Relaxed structures: Nb2O5

The crystal structure of Nb2O5 was changed from I4/mmm to P2/m, Pbam or Pmmn. The composition was held, and the atoms and the lattice relaxed within each structure's symmetry.

Nb2O5 (P2/m), unstable to distortion according to a learned potential, relaxed in PBE (GPAW):
{"group": "P2/m", "cell": {"a": 3.855, "b": 3.859, "c": 6.784, "beta": 104.53}, "sites": [["Nb", "2m", 0.3574, 0, 0.2103], ["O", "1g", 0.5, 0, 0.5], ["O", "2m", 0.195, 0, 0.8687], ["O", "2n", 0.3193, 0.5, 0.2034]]}
